Relaxed structures: Ba2SnO4

In Ba2SnO4, one Sn atom in 5 was replaced by Na or Re. All runs used one cell of 35 atoms, in which the atoms and the lattice relaxed.

Na substituting for Sn in Ba2SnO4 (I4/mmm), 1 in 5, spin-polarized, relaxed in r2SCAN:
{"group": "I4/m", "cell": {"a": 9.376, "c": 13.316}, "sites": [["Ba", "4e", 0, 0, 0.3592], ["Ba", "16i", 0.0978, 0.2969, 0.1428], ["Na", "2a", 0, 0, 0], ["O", "4c", 0, 0.5, 0], ["O", "4e", 0, 0, 0.1761], ["O", "8h", 0.0977, 0.8021, 0.5], ["O", "8h", 0.1069, 0.7912, 0], ["O", "16i", 0.096, 0.2978, 0.3437], ["Sn", "8h", 0.0982, 0.2999, 0.5]]}

Na substituting for Sn in Ba2SnO4 (I4/mmm), 1 in 5, spin-polarized, relaxed in PBEsol:
{"group": "I4/m", "cell": {"a": 9.343, "c": 13.161}, "sites": [["Ba", "4e", 0, 0, 0.358], ["Ba", "16i", 0.0963, 0.7071, 0.1431], ["Na", "2a", 0, 0, 0], ["O", "4c", 0, 0.5, 0], ["O", "4e", 0, 0, 0.1774], ["O", "8h", 0.0984, 0.1988, 0.5], ["O", "8h", 0.1064, 0.2083, 0], ["O", "16i", 0.0971, 0.7022, 0.342], ["Sn", "8h", 0.098, 0.7, 0.5]]}

Na substituting for Sn in Ba2SnO4 (I4/mmm), 1 in 5, spin-polarized, relaxed in r2SCAN+D3(BJ)-ATM:
{"group": "I4/m", "cell": {"a": 9.348, "c": 13.281}, "sites": [["Ba", "4e", 0, 0, 0.3589], ["Ba", "16i", 0.0978, 0.2967, 0.1431], ["Na", "2a", 0, 0, 0], ["O", "4c", 0, 0.5, 0], ["O", "4e", 0, 0, 0.1759], ["O", "8h", 0.0977, 0.8022, 0.5], ["O", "8h", 0.1067, 0.7915, 0], ["O", "16i", 0.0961, 0.2977, 0.3434], ["Sn", "8h", 0.0983, 0.2999, 0.5]]}

Na substituting for Sn in Ba2SnO4 (I4/mmm), 1 in 5, spin-polarized, relaxed in HSE06:
{"group": "I4/m", "cell": {"a": 9.373, "c": 13.282}, "sites": [["Ba", "4e", 0, 0, 0.3612], ["Ba", "16i", 0.0988, 0.2998, 0.1423], ["Na", "2a", 0, 0, 0], ["O", "4c", 0, 0.5, 0], ["O", "4e", 0, 0, 0.1776], ["O", "8h", 0.0976, 0.8025, 0.5], ["O", "8h", 0.1071, 0.7905, 0], ["O", "16i", 0.0944, 0.2981, 0.3438], ["Sn", "8h", 0.0984, 0.3, 0.5]]}

Re substituting for Sn in Ba2SnO4 (I4/mmm), 1 in 5, spin-polarized, relaxed in r2SCAN:
{"group": "I4/m", "cell": {"a": 9.263, "c": 13.307}, "sites": [["Ba", "4e", 0, 0, 0.3535], ["Ba", "16i", 0.0987, 0.2973, 0.1459], ["O", "4c", 0, 0.5, 0], ["O", "4e", 0, 0, 0.1544], ["O", "8h", 0.0982, 0.8031, 0], ["O", "8h", 0.1004, 0.7994, 0.5], ["O", "16i", 0.1017, 0.3003, 0.3451], ["Re", "2a", 0, 0, 0], ["Sn", "8h", 0.1003, 0.3002, 0.5]]}

Re substituting for Sn in Ba2SnO4 (I4/mmm), 1 in 5, spin-polarized, relaxed in PBEsol:
{"group": "I4/m", "cell": {"a": 9.237, "c": 13.151}, "sites": [["Ba", "4e", 0, 0, 0.3536], ["Ba", "16i", 0.0984, 0.2968, 0.1457], ["O", "4c", 0, 0.5, 0], ["O", "4e", 0, 0, 0.1552], ["O", "8h", 0.0978, 0.8041, 0], ["O", "8h", 0.1002, 0.7992, 0.5], ["O", "16i", 0.1025, 0.3003, 0.3432], ["Re", "2a", 0, 0, 0], ["Sn", "8h", 0.1008, 0.3003, 0.5]]}

Re substituting for Sn in Ba2SnO4 (I4/mmm), 1 in 5, spin-polarized, relaxed in r2SCAN+D3(BJ)-ATM:
{"group": "I4/m", "cell": {"a": 9.238, "c": 13.279}, "sites": [["Ba", "4e", 0, 0, 0.3533], ["Ba", "16i", 0.0987, 0.2974, 0.1462], ["O", "4c", 0, 0.5, 0], ["O", "4e", 0, 0, 0.1546], ["O", "8h", 0.0983, 0.803, 0], ["O", "8h", 0.1003, 0.7995, 0.5], ["O", "16i", 0.1016, 0.3003, 0.3449], ["Re", "2a", 0, 0, 0], ["Sn", "8h", 0.1004, 0.3002, 0.5]]}

Re substituting for Sn in Ba2SnO4 (I4/mmm), 1 in 5, spin-polarized, relaxed in HSE06:
{"group": "I4/m", "cell": {"a": 9.247, "c": 13.261}, "sites": [["Ba", "4e", 0, 0, 0.3539], ["Ba", "16i", 0.0987, 0.2972, 0.1457], ["O", "4c", 0, 0.5, 0], ["O", "4e", 0, 0, 0.1544], ["O", "8h", 0.0981, 0.8034, 0], ["O", "8h", 0.1003, 0.7994, 0.5], ["O", "16i", 0.1021, 0.3003, 0.3452], ["Re", "2a", 0, 0, 0], ["Sn", "8h", 0.1005, 0.3003, 0.5]]}
